Relaxed structures: HfZr2TiO8

One point defect at a time was put into HfZr2TiO8: Zr vacancy (4-fold site); Hf-on-Zr antisite (4-fold site); Zr interstitial. The perfect cell has 24 atoms. Its lattice was held, and the atoms relaxed.

A neutral Zr vacancy (4-fold site) in HfZr2TiO8 (I-4), 24-atom cell, spin-polarized, relaxed in PBEsol (Quantum ESPRESSO):
23
Lattice="-2.5069 2.5069 5.1822 2.5069 -2.5069 5.1822 5.0138 5.0138 0" pbc="T T T"
O 1.007 1.428 1.208
O 3.18 3.423 1.761
Hf 0.118 2.625 2.635
Hf 4.818 2.585 2.612
O -0.833 0.87 3.19
O 6.207 3.706 3.774
O 1.222 3.926 3.76
O 4.578 1.15 3.86
O 1.306 1.485 4.235
O 3.677 3.616 4.25
O 2.019 6.125 4.667
Zr -0.002 0.032 5.047
Ti 2.539 -2.051 5.057
Ti 2.404 2.625 5.164
Zr 0.012 4.872 5.269
O 3.089 6.182 5.673
O 5.938 3.362 5.911
O 1.537 3.741 6.288
O 3.373 1.581 6.356
O 1.028 0.825 6.655
O 4.08 4.345 7.038
Zr 4.933 2.614 7.765
O 1.351 1.011 9.182

A neutral Zr interstitial in HfZr2TiO8 (I-4), 24-atom cell, relaxed in PBEsol (Quantum ESPRESSO):
25
Lattice="-2.5069 2.5069 5.1822 2.5069 -2.5069 5.1822 5.0138 5.0138 0" pbc="T T T"
O 1.284 1.391 1.511
O 3.707 3.531 1.516
Hf 0 2.507 2.72
Hf 5.014 2.507 2.862
O 1.134 4.007 3.638
O 3.88 6.02 3.638
O 1.192 -1.052 3.656
O 3.822 1.052 3.656
O 1.32 1.448 4.069
O 3.733 3.516 4.199
Ti 2.54 -2.357 5.227
Zr 0.182 0.032 5.175
Zr 4.832 -0.032 5.175
Ti 2.474 2.357 5.227
Zr 2.507 5.014 5.159
O -1.256 1.459 6.195
O 1.256 3.555 6.195
O 3.68 1.359 6.263
O 6.348 3.655 6.263
O 1.223 1.116 6.694
O 3.814 3.99 6.698
Zr 5.014 2.507 7.514
Zr 0 2.507 7.639
O 1.187 1.059 9.251
O 3.787 4.005 9.381
